Relaxed structures: ReMoO5

Biaxial strain was applied to ReMoO5 in the (100) plane. Positive strain is tensile. Indices refer to the conventional cell of the ordered crystal (Cc). The atoms and the rest of the lattice relaxed, so that the only stress is the imposed one.

ReMoO5 (Cc), -2% biaxial strain in the (100) plane, relaxed in PBE (VASP):
{"group": "Cc", "cell": {"a": 12.899, "b": 4.77, "c": 5.348, "beta": 101.39}, "sites": [["Mo", "4a", 0.3605, 0.2567, 0.2134], ["O", "4a", 0.1113, 0.4499, 0.4896], ["O", "4a", 0.2042, 0.0735, 0.1354], ["O", "4a", 0.2934, 0.424, 0.8612], ["O", "4a", 0.3883, 0.0523, 0.5103], ["O", "4a", 0.4997, 0.3739, 0.2492], ["Re", "4a", 0.1426, 0.2487, 0.7909]]}

ReMoO5 (Cc), -1% biaxial strain in the (100) plane, relaxed in PBE (VASP):
{"group": "Cc", "cell": {"a": 12.832, "b": 4.818, "c": 5.403, "beta": 101.37}, "sites": [["Mo", "4a", 0.3597, 0.2532, 0.2113], ["O", "4a", 0.1125, 0.4538, 0.4955], ["O", "4a", 0.203, 0.0688, 0.1332], ["O", "4a", 0.2945, 0.4281, 0.8629], ["O", "4a", 0.3873, 0.0493, 0.505], ["O", "4a", 0.4996, 0.369, 0.2492], ["Re", "4a", 0.1434, 0.2517, 0.7929]]}

ReMoO5 (Cc), +1% biaxial strain in the (100) plane, relaxed in PBE (VASP):
{"group": "Cc", "cell": {"a": 12.694, "b": 4.916, "c": 5.512, "beta": 101.51}, "sites": [["Mo", "4a", 0.3578, 0.2464, 0.2066], ["O", "4a", 0.115, 0.4614, 0.5073], ["O", "4a", 0.2007, 0.0589, 0.13], ["O", "4a", 0.2968, 0.437, 0.8648], ["O", "4a", 0.385, 0.0428, 0.4943], ["O", "4a", 0.4995, 0.359, 0.2494], ["Re", "4a", 0.1452, 0.2577, 0.7975]]}

ReMoO5 (Cc), +2% biaxial strain in the (100) plane, relaxed in PBE (VASP):
{"group": "Cc", "cell": {"a": 12.616, "b": 4.964, "c": 5.567, "beta": 101.78}, "sites": [["Mo", "4a", 0.3565, 0.2429, 0.2034], ["O", "4a", 0.1162, 0.4652, 0.5134], ["O", "4a", 0.1995, 0.0532, 0.1298], ["O", "4a", 0.2979, 0.4425, 0.8643], ["O", "4a", 0.384, 0.0391, 0.4887], ["O", "4a", 0.4995, 0.3543, 0.2497], ["Re", "4a", 0.1464, 0.2607, 0.8007]]}

ReMoO5 (Cc), +2% biaxial strain in the (100) plane, other dimensions held, relaxed in PBE (VASP):
{"group": "Cc", "cell": {"a": 12.773, "b": 4.964, "c": 5.567, "beta": 101.62}, "sites": [["Mo", "4a", 0.3575, 0.2438, 0.2045], ["O", "4a", 0.117, 0.4653, 0.513], ["O", "4a", 0.1997, 0.0544, 0.1276], ["O", "4a", 0.2973, 0.4403, 0.8665], ["O", "4a", 0.3832, 0.0397, 0.4894], ["O", "4a", 0.4994, 0.3506, 0.2494], ["Re", "4a", 0.146, 0.2602, 0.7997]]}
